Relaxed structures: In3Al4P3As4

A uniaxial stress strained In3Al4P3As4 along [0001]. Positive strain is tensile. The atoms and the rest of the lattice relaxed, so that the only stress is the imposed one.

In3Al4P3As4 (R3m), -1.6% uniaxial strain along [0001], relaxed in PBEsol:
{"group": "R3m", "cell": {"a": 4.084, "c": 68.842}, "sites": [["Al", "3a", 0, 0, 0.2867], ["Al", "3a", 0, 0, 0.426], ["Al", "3a", 0, 0, 0.8575], ["Al", "3a", 0, 0, 0.9998], ["As", "3a", 0, 0, 0.1801], ["As", "3a", 0, 0, 0.3222], ["As", "3a", 0, 0, 0.4612], ["As", "3a", 0, 0, 0.8927], ["In", "3a", 0, 0, 0.1423], ["In", "3a", 0, 0, 0.5738], ["In", "3a", 0, 0, 0.7131], ["P", "3a", 0, 0, 0.0338], ["P", "3a", 0, 0, 0.6106], ["P", "3a", 0, 0, 0.75]]}

In3Al4P3As4 (R3m), -0.8% uniaxial strain along [0001], relaxed in PBEsol:
{"group": "R3m", "cell": {"a": 4.076, "c": 69.402}, "sites": [["Al", "3a", 0, 0, 0.2868], ["Al", "3a", 0, 0, 0.4261], ["Al", "3a", 0, 0, 0.8576], ["Al", "3a", 0, 0, 0.9999], ["As", "3a", 0, 0, 0.18], ["As", "3a", 0, 0, 0.3221], ["As", "3a", 0, 0, 0.4611], ["As", "3a", 0, 0, 0.8927], ["In", "3a", 0, 0, 0.1424], ["In", "3a", 0, 0, 0.5739], ["In", "3a", 0, 0, 0.7132], ["P", "3a", 0, 0, 0.0337], ["P", "3a", 0, 0, 0.6105], ["P", "3a", 0, 0, 0.7499]]}

In3Al4P3As4 (R3m), +0.8% uniaxial strain along [0001], relaxed in PBEsol:
{"group": "R3m", "cell": {"a": 4.061, "c": 70.521}, "sites": [["Al", "3a", 0, 0, 0.1422], ["Al", "3a", 0, 0, 0.5737], ["Al", "3a", 0, 0, 0.713], ["Al", "3a", 0, 0, 0.9999], ["As", "3a", 0, 0, 0.1074], ["As", "3a", 0, 0, 0.539], ["As", "3a", 0, 0, 0.678], ["As", "3a", 0, 0, 0.8201], ["In", "3a", 0, 0, 0.2867], ["In", "3a", 0, 0, 0.4259], ["In", "3a", 0, 0, 0.8575], ["P", "3a", 0, 0, 0.2503], ["P", "3a", 0, 0, 0.3897], ["P", "3a", 0, 0, 0.9664]]}

In3Al4P3As4 (R3m), +1.6% uniaxial strain along [0001], relaxed in PBEsol:
{"group": "R3m", "cell": {"a": 4.054, "c": 71.081}, "sites": [["Al", "3a", 0, 0, 0.1421], ["Al", "3a", 0, 0, 0.5737], ["Al", "3a", 0, 0, 0.713], ["Al", "3a", 0, 0, 0.9999], ["As", "3a", 0, 0, 0.1075], ["As", "3a", 0, 0, 0.539], ["As", "3a", 0, 0, 0.6781], ["As", "3a", 0, 0, 0.8202], ["In", "3a", 0, 0, 0.2866], ["In", "3a", 0, 0, 0.4259], ["In", "3a", 0, 0, 0.8574], ["P", "3a", 0, 0, 0.2504], ["P", "3a", 0, 0, 0.3898], ["P", "3a", 0, 0, 0.9665]]}

In3Al4P3As4 (R3m), +1.6% uniaxial strain along [0001], other dimensions held, relaxed in PBEsol:
{"group": "R3m", "cell": {"a": 4.069, "c": 71.081}, "sites": [["Al", "3a", 0, 0, 0.1421], ["Al", "3a", 0, 0, 0.5737], ["Al", "3a", 0, 0, 0.713], ["Al", "3a", 0, 0, 0.9999], ["As", "3a", 0, 0, 0.1075], ["As", "3a", 0, 0, 0.539], ["As", "3a", 0, 0, 0.6781], ["As", "3a", 0, 0, 0.8202], ["In", "3a", 0, 0, 0.2866], ["In", "3a", 0, 0, 0.4259], ["In", "3a", 0, 0, 0.8575], ["P", "3a", 0, 0, 0.2504], ["P", "3a", 0, 0, 0.3897], ["P", "3a", 0, 0, 0.9664]]}
